Relaxed structures: W2MnTe4Se2

In W2MnTe4Se2, every Mn atom was replaced by V, Sn or Re. Each began in the structure of W2MnTe4Se2, and the atoms and the lattice relaxed within its symmetry.

W2MnTe4Se2 (P3m1), spin-polarized, not the ground state, relaxed in r2SCAN+rVV10:
{"group": "P3m1", "cell": {"a": 3.532, "c": 20.778}, "sites": [["Mn", "1a", 0, 0, 0.9975], ["Se", "1b", "1/3", "2/3", 0.0692], ["Se", "1b", "1/3", "2/3", 0.926], ["Te", "1a", 0, 0, 0.5971], ["Te", "1a", 0, 0, 0.7706], ["Te", "1b", "1/3", "2/3", 0.255], ["Te", "1b", "1/3", "2/3", 0.4285], ["W", "1a", 0, 0, 0.3417], ["W", "1b", "1/3", "2/3", 0.6839]]}

W2MnTe4Se2 (P3m1), spin-polarized, not the ground state, relaxed in rVV10:
{"group": "P3m1", "cell": {"a": 3.564, "c": 20.842}, "sites": [["Mn", "1a", 0, 0, 0.999], ["Se", "1b", "1/3", "2/3", 0.0708], ["Se", "1b", "1/3", "2/3", 0.9276], ["Te", "1a", 0, 0, 0.5953], ["Te", "1a", 0, 0, 0.7723], ["Te", "1b", "1/3", "2/3", 0.2517], ["Te", "1b", "1/3", "2/3", 0.4287], ["W", "1a", 0, 0, 0.3402], ["W", "1b", "1/3", "2/3", 0.6838]]}

W2VTe4Se2 (P3m1), spin-polarized, relaxed in rVV10:
{"group": "P3m1", "cell": {"a": 3.53, "c": 21.184}, "sites": [["Se", "1b", "1/3", "2/3", 0.073], ["Se", "1b", "1/3", "2/3", 0.9247], ["Te", "1a", 0, 0, 0.5944], ["Te", "1a", 0, 0, 0.7699], ["Te", "1b", "1/3", "2/3", 0.2544], ["Te", "1b", "1/3", "2/3", 0.4299], ["V", "1a", 0, 0, 0.9989], ["W", "1a", 0, 0, 0.3422], ["W", "1b", "1/3", "2/3", 0.6821]]}

W2SnTe4Se2 (P3m1), unstable to distortion according to a learned potential, relaxed in rVV10:
{"group": "P3m1", "cell": {"a": 3.683, "c": 20.969}, "sites": [["Se", "1b", "1/3", "2/3", 0.082], ["Se", "1b", "1/3", "2/3", 0.9119], ["Sn", "1a", 0, 0, 0.9971], ["Te", "1a", 0, 0, 0.5943], ["Te", "1a", 0, 0, 0.7658], ["Te", "1b", "1/3", "2/3", 0.2604], ["Te", "1b", "1/3", "2/3", 0.4318], ["W", "1a", 0, 0, 0.3463], ["W", "1b", "1/3", "2/3", 0.6799]]}

W2ReTe4Se2 (P3m1), spin-polarized, unstable to distortion according to a learned potential, relaxed in rVV10:
{"group": "P3m1", "cell": {"a": 3.556, "c": 21.116}, "sites": [["Re", "1a", 0, 0, 0.9983], ["Se", "1b", "1/3", "2/3", 0.0713], ["Se", "1b", "1/3", "2/3", 0.9252], ["Te", "1a", 0, 0, 0.5947], ["Te", "1a", 0, 0, 0.7696], ["Te", "1b", "1/3", "2/3", 0.2552], ["Te", "1b", "1/3", "2/3", 0.4302], ["W", "1a", 0, 0, 0.3427], ["W", "1b", "1/3", "2/3", 0.6822]]}
